Orthorhombic CsRbCaBrI3 from first principles

This crystal was built from Cs2CaClI3 (Immm) by replacing 50% of the Cs by Rb in an ordered pattern, then replacing Cl by Br.

We optimised the atoms and lattice with plane-wave r2SCAN in our DFT code, keeping the symmetry. For comparison we relaxed it with PBEsol (our DFT code) and the machine-learned potential PET-MAD-S 1.6.

Computing times, on virtual CPUs of a shared AMD EPYC server
Method | k-points | One run
r2SCAN (our DFT code) | 5×5×5 | 1.8 min on 1 CPU
PBEsol (our DFT code) | 5×5×5 | 78 s on 1 CPU
MS-B86bl (VASP) | 5×5×5 | not given
MS2 (GPAW) | 5×5×5 | not given
DD-RSH-CAM (VASP) | 3×3×3 | not given
HSE06 (our DFT code) | 3×3×3 | 57 s on 2 CPUs
PET-MAD-S 1.6 | n/a | under 1 s on 1 CPU
One run is the wall time to compute the 7-atom cell from scratch, at fixed geometry with those k-points, plus any analysis of its bands, orbitals and charges, which differs between methods. One run of DD-RSH-CAM (VASP) leaves out the run for its permittivity.

Spin-orbit coupling is left out of the properties listed below, though the crystal holds I. The formation energy's elemental references include the Br2 molecule and the I2 molecule.

Orthorhombic, Imm2 (No. 44), with a = 5.662 Å, b = 6.098 Å, c = 19.108 Å
Br 2b (0, 1/2, 0.4987)
Ca 2a (0, 0, 0.9991)
I 2b (0, 1/2, 0.0045), 2a (0, 0, 0.8344), 2a (0, 0, 0.1627)
Rb 2a (0, 0, 0.6402)
Cs 2a (0, 0, 0.3604)

Rb has 7 I at 3.71 to 4.18 Å; Ca has 2 Br at 2.83 and 4 I at 3.05 to 3.15 Å.

Property | r2SCAN | PBEsol | PET-MAD-S 1.6
Band gap (eV) | 4.50 | 3.83 | n/a
Formation energy (eV/atom) | −2.031 | −1.824 | −2.038
Volume per atom (Å³) | 47.13 | 45.06 | 47.08
Bulk modulus (GPa) | n/a | n/a | 13
Harmonic-mean electron mass (m_e) | 0.470 | 0.328 | n/a
Long-wavelength refractive index | 1.70 | 1.78 | n/a

In r2SCAN the gap is indirect; the valence edge is mainly I p. The hybrid DD-RSH-CAM in the program VASP disagrees on the band gap, giving 6.37 eV. MS-B86bl in the program VASP disagrees on the volume per atom, giving 51.85 Å³.

At 0 K, r2SCAN finds a vibration that is very soft or unstable.